Tetragonal La2NiSnO6 from first principles

La2NiSnO6 was modelled from La2NiGeO6 (P4/mmm; itself made from LaCoO3 by substitution) by replacing Ge by Sn.

VASP relaxed the cell in PBEsol, with PBE PAW potentials (O, Ni, Sn_d, La), a 520 eV cutoff, Gaussian smearing of 0.1 eV. That geometry also served for SCAN (VASP). A copy was also relaxed with the machine-learned potential PET-OMat-S.

Computing times, on virtual CPUs of a shared server
Method | k-points | One run
PBEsol (VASP) | 9×9×4 | 3.6 min on 8 CPUs
SCAN (VASP) | 9×9×4 | 25 min on 16 CPUs
PET-OMat-S | n/a | under 1 s on 1 CPU
One run is the wall time to compute the 10-atom cell from scratch, at fixed geometry with those k-points, plus any analysis of its bands, orbitals and charges, which differs between methods.

A machine-learned potential finds that this structure, once disturbed, distorts and gains at least 149 meV per atom. The density of states is a broadened average over interpolated bands, and can be 20% or more from the value at the Fermi level itself. PBEsol often misses the gap of magnetic compounds like this one. The spins were started parallel, and another order may lie lower.

data_La2NiSnO6
_symmetry_space_group_name_H-M 'P4/mmm'
_symmetry_Int_Tables_number 123
_cell_length_a 3.941
_cell_length_b 3.941
_cell_length_c 8.013
_cell_angle_alpha 90
_cell_angle_beta 90
_cell_angle_gamma 90
loop_
_atom_site_label
_atom_site_fract_x
_atom_site_fract_y
_atom_site_fract_z
O1 0 0 0.2542
O2 0 0.5 0
O3 0 0.5 0.5
Ni1 0 0 0.5
Sn1 0 0 0
La1 0.5 0.5 0.2848

Property | Method and value
Formation energy (eV/atom) | PBEsol gives −2.351
Spin moment per atom (μB) | PBEsol gives 0.07, SCAN gives 0.20
Volume per atom (Å³) | PBEsol gives 12.45, PET-OMat-S gives 13.07
Density of states at E_F (states/eV per atom) | PBEsol gives 0.15

It has no band gap in PBEsol, and the states at the Fermi level are mainly Ni d.

At 0 K, PET-OMat-S finds it unstable, with imaginary vibration at the zone centre (down to 97i cm⁻¹).